Relaxed structures: TaMo3S6Se2

One point defect at a time was put into TaMo3S6Se2: S vacancy (site 5 of 6); Mo interstitial. The perfect cell has 24 atoms. Its lattice was held, and the atoms relaxed.

A neutral S vacancy (site 5 of 6) in TaMo3S6Se2 (Pm), 24-atom cell, relaxed in PBE+D3(BJ):
23
Lattice="5.5802 3.2224 -0.0038 -5.5802 3.2224 0.0038 -0.0099 -3.2224 12.1494" pbc="T T T"
Se -1.822 3.222 1.396
Se 3.795 3.222 1.361
S 0.945 1.575 1.524
S 0.945 4.87 1.524
Mo 1.878 3.222 3.044
Mo -0.881 1.628 3.071
Mo -3.683 3.222 3.07
Mo -0.881 4.817 3.071
S -1.842 0 4.561
S -4.597 1.6 4.604
S 0.983 1.622 4.6
Se -0.955 1.615 7.404
Se 4.625 1.608 7.4
S 1.789 0 7.593
S 1.793 3.222 7.585
Mo 0.898 -1.614 9.148
Mo 0.898 1.614 9.148
Ta -1.916 0 9.151
Ta 3.661 0 9.154
S -0.951 -1.609 10.693
S -3.788 0 10.712
S 1.788 0 10.711
S -0.951 1.609 10.693

A neutral Mo interstitial in TaMo3S6Se2 (Pm), 24-atom cell, relaxed in PBE+D3(BJ) (doubtful: the cells may differ in a second way, such as a distortion that only some of them made, so their differences needn't come from the stated change):
25
Lattice="5.5802 3.2224 -0.0038 -5.5802 3.2224 0.0038 -0.0099 -3.2224 12.1494" pbc="T T T"
Se -2.292 4.06 1.263
Se 3.35 4.06 1.27
S 0.49 2.471 1.428
S 0.49 5.65 1.428
Mo 1.427 0.838 2.951
Mo 4.226 2.427 2.984
Mo -1.354 2.471 2.987
Mo 1.431 4.06 2.988
S 0.514 -0.771 4.513
S -2.289 0.838 4.508
S 3.27 0.838 4.515
S 0.514 2.447 4.513
Se -0.503 4.06 7.234
Se -0.519 0.838 7.257
S 2.225 2.456 7.447
S -3.356 2.442 7.45
Ta -1.479 -0.804 8.996
Mo -4.282 0.838 9.018
Mo 1.322 0.838 8.99
Ta -1.479 2.48 8.996
S -3.344 -0.761 10.546
S 2.236 -0.785 10.542
S -0.557 0.838 10.522
S -0.522 -2.385 10.595
Mo 1.283 0.838 11.998
